Relaxed structures: TaTiRu2

In TaTiRu2, every Ru atom was replaced by Ni, Rh or Pt. Each began in the structure of TaTiRu2, and the atoms and the lattice relaxed within its symmetry.

TaTiRu2 (P4/mmm), relaxed in LDA (VASP):
{"group": "P4/mmm", "cell": {"a": 4.345, "c": 3.085}, "sites": [["Ru", "2e", 0, 0.5, 0.5], ["Ta", "1a", 0, 0, 0], ["Ti", "1c", 0.5, 0.5, 0]]}

TaTiRu2 (P4/mmm), relaxed in TM (VASP):
{"group": "P4/mmm", "cell": {"a": 4.399, "c": 3.113}, "sites": [["Ru", "2e", 0, 0.5, 0.5], ["Ta", "1a", 0, 0, 0], ["Ti", "1c", 0.5, 0.5, 0]]}

TaTiNi2 (P4/mmm), unstable to distortion according to a learned potential, relaxed in PBEsol (Quantum ESPRESSO):
{"group": "P4/mmm", "cell": {"a": 4.425, "c": 2.776}, "sites": [["Ni", "2e", 0, 0.5, 0.5], ["Ta", "1a", 0, 0, 0], ["Ti", "1c", 0.5, 0.5, 0]]}

TaTiNi2 (P4/mmm), unstable to distortion according to a learned potential, relaxed in LDA (VASP):
{"group": "P4/mmm", "cell": {"a": 4.41, "c": 2.722}, "sites": [["Ni", "2e", 0, 0.5, 0.5], ["Ta", "1a", 0, 0, 0], ["Ti", "1c", 0.5, 0.5, 0]]}

TaTiNi2 (P4/mmm), unstable to distortion according to a learned potential, relaxed in TM (VASP):
{"group": "P4/mmm", "cell": {"a": 4.406, "c": 2.83}, "sites": [["Ni", "2e", 0, 0.5, 0.5], ["Ta", "1a", 0, 0, 0], ["Ti", "1c", 0.5, 0.5, 0]]}

TaTiRh2 (P4/mmm), unstable to distortion according to a learned potential, relaxed in PBEsol (Quantum ESPRESSO):
{"group": "P4/mmm", "cell": {"a": 4.617, "c": 2.842}, "sites": [["Rh", "2e", 0, 0.5, 0.5], ["Ta", "1a", 0, 0, 0], ["Ti", "1c", 0.5, 0.5, 0]]}

TaTiRh2 (P4/mmm), unstable to distortion according to a learned potential, relaxed in LDA (VASP):
{"group": "P4/mmm", "cell": {"a": 4.593, "c": 2.814}, "sites": [["Rh", "2e", 0, 0.5, 0.5], ["Ta", "1a", 0, 0, 0], ["Ti", "1c", 0.5, 0.5, 0]]}

TaTiRh2 (P4/mmm), unstable to distortion according to a learned potential, relaxed in TM (VASP):
{"group": "P4/mmm", "cell": {"a": 4.629, "c": 2.868}, "sites": [["Rh", "2e", 0, 0.5, 0.5], ["Ta", "1a", 0, 0, 0], ["Ti", "1c", 0.5, 0.5, 0]]}

TaTiPt2 (P4/mmm), unstable to distortion according to a learned potential, relaxed in PBEsol (Quantum ESPRESSO):
{"group": "P4/mmm", "cell": {"a": 4.825, "c": 2.738}, "sites": [["Pt", "2e", 0, 0.5, 0.5], ["Ta", "1a", 0, 0, 0], ["Ti", "1c", 0.5, 0.5, 0]]}

TaTiPt2 (P4/mmm), unstable to distortion according to a learned potential, relaxed in LDA (VASP):
{"group": "P4/mmm", "cell": {"a": 4.803, "c": 2.723}, "sites": [["Pt", "2e", 0, 0.5, 0.5], ["Ta", "1a", 0, 0, 0], ["Ti", "1c", 0.5, 0.5, 0]]}

TaTiPt2 (P4/mmm), unstable to distortion according to a learned potential, relaxed in TM (VASP):
{"group": "P4/mmm", "cell": {"a": 4.831, "c": 2.753}, "sites": [["Pt", "2e", 0, 0.5, 0.5], ["Ta", "1a", 0, 0, 0], ["Ti", "1c", 0.5, 0.5, 0]]}

TaTiPt2 (P4/mmm), held on the lattice of TaTiRu2, relaxed in r2SCAN (VASP):
{"group": "P4/mmm", "cell": {"a": 4.406, "c": 3.118}, "sites": [["Pt", "2e", 0, 0.5, 0.5], ["Ta", "1a", 0, 0, 0], ["Ti", "1c", 0.5, 0.5, 0]]}

TaTiPt2 (P4/mmm), held on the lattice of TaTiRu2, relaxed in PBEsol (Quantum ESPRESSO):
{"group": "P4/mmm", "cell": {"a": 4.374, "c": 3.099}, "sites": [["Pt", "2e", 0, 0.5, 0.5], ["Ta", "1a", 0, 0, 0], ["Ti", "1c", 0.5, 0.5, 0]]}

TaTiPt2 (P4/mmm), held on the lattice of TaTiRu2, relaxed in LDA (VASP):
{"group": "P4/mmm", "cell": {"a": 4.346, "c": 3.085}, "sites": [["Pt", "2e", 0, 0.5, 0.5], ["Ta", "1a", 0, 0, 0], ["Ti", "1c", 0.5, 0.5, 0]]}

TaTiPt2 (P4/mmm), held on the lattice of TaTiRu2, relaxed in TM (VASP):
{"group": "P4/mmm", "cell": {"a": 4.399, "c": 3.113}, "sites": [["Pt", "2e", 0, 0.5, 0.5], ["Ta", "1a", 0, 0, 0], ["Ti", "1c", 0.5, 0.5, 0]]}
